Crystal record: InAl2PAs2 (Immm)

This crystal was derived from GaAl2PAs2 (Immm; itself made from AlAs by substitution) by replacing Ga by In.

Structure relaxed by r2SCAN in a DFT program. Relaxed separately: the hybrid HSE06 and PBEsol.

Computing times, on virtual CPUs of a shared AMD EPYC server
Method | k-points | One run
r2SCAN | 11×11×11 | 1.9 min on 1 CPU
PBEsol | 11×11×11 | 57 s on 1 CPU
r2SCAN+SOC | 11×11×11 | 97 s on 2 CPUs
HSE06 | 9×9×9 | 45 s on 8 CPUs
One run is the wall time to compute the 6-atom cell from scratch, at fixed geometry with those k-points, plus any analysis of its bands, orbitals and charges, which differs between methods.

The formation energy's elemental references include orthorhombic P. HSE06 tends to make a metal's bands too wide and its moments too large, so a GGA is often nearer to measurement. The density of states is a broadened average over interpolated bands, and can be 20% or more from the value at the Fermi level itself.

Formation energy (eV/atom): r2SCAN gives −0.220, HSE06 gives −0.199, PBEsol gives −0.183
Volume per atom (Å³): r2SCAN gives 19.02, HSE06 gives 18.88, PBEsol gives 18.79
Bulk modulus (GPa): HSE06 gives 91, PBEsol gives 88
Density of states at E_F (states/eV per atom): r2SCAN gives 0.35, HSE06 gives 0.31, PBEsol gives 0.37
Shear modulus (GPa): HSE06 gives 46, PBEsol gives 42
Debye temperature from elasticity (K): HSE06 gives 375, PBEsol gives 355

It has no band gap in r2SCAN. It has none in HSE06 either. The tight-binding model GFN1-xTB has no result, as it failed a test of convergence.

At 0 K, r2SCAN finds no imaginary vibration at the zone centre.

The crystal is orthorhombic (Immm). Its primitive cell in JSON:
{"lattice_angstrom": [[-3.7029, 0.0, 0.0], [0.0, 5.3269, 0.0], [1.8515, -2.6634, -5.7864]], "species": ["Al", "Al", "P", "In", "As", "As"], "fractional": [[0.3456, 0.8456, 0.6913], [0.6544, 0.1544, 0.3087], [0.0, 0.0, 0.0], [0.0, 0.5, 0.0], [0.3164, 0.3164, 0.6328], [0.6836, 0.6836, 0.3672]]}